CsZnSbBr5Cl (P1)

This crystal was modelled from CsCaSbCl6 (P312) by replacing Ca by Zn, then replacing 83.3% of the Cl by Br in an ordered pattern.

We optimised the atoms and lattice with plane-wave r2SCAN in our DFT code. We then ran the hybrid HSE06 (our DFT code) on the result. For comparison we relaxed it with PBEsol (our DFT code).

Computing times, on virtual CPUs of a shared AMD EPYC server
Method | k-points | One run
r2SCAN (our DFT code) | 5×5×4 | 3.3 min on 1 CPU
PBEsol (our DFT code) | 5×5×4 | 2 min on 1 CPU
DD-r2SCANH (VASP) | 3×3×2 | not given
HSE06 (our DFT code) | 3×3×2 | 93 s on 1 CPU
One run is the wall time to compute the 9-atom cell from scratch, at fixed geometry with those k-points, plus any analysis of its bands, orbitals and charges, which differs between methods. One run of DD-r2SCANH (VASP) leaves out the run for its permittivity.

Spin-orbit coupling is left out of the properties listed below, though the crystal holds Sb. The formation energy's elemental references include the Br2 molecule.

The crystal is triclinic, P1 (No. 1), with a = 6.905 Å, b = 6.946 Å, c = 8.141 Å, α = 91.0°, β = 92.0°, γ = 118.5°. Its sites are Br (0.340, 0.361, 0.309), (0.013, 0.647, 0.317), (0.620, 0.970, 0.312), (0.041, 0.401, 0.702), (0.383, 0.999, 0.699); Cl (0.624, 0.643, 0.672); Zn (0.337, 0.669, 0.504); Sb (0.669, 0.334, 0.500); Cs (0.973, 0.975, 0.985).

Property | Method and value
Band gap (eV) | r2SCAN gives 3.31, HSE06 gives 3.77, PBEsol gives 2.97
Formation energy (eV/atom) | r2SCAN gives −1.238, PBEsol gives −1.124
Volume per atom (Å³) | r2SCAN gives 38.09, PBEsol gives 36.86
Bulk modulus (GPa) | PBEsol gives 14
Mean electronic permittivity | r2SCAN gives 3.36, PBEsol gives 3.67
Shear modulus (GPa) | PBEsol gives 5

In r2SCAN the gap is indirect; the valence edge is mainly Br p; the conduction edge is mainly Sb p and Br p. The hybrid DD-r2SCANH in the program VASP disagrees on the band gap, giving 4.91 eV.

At 0 K, r2SCAN finds a vibration that is very soft or unstable.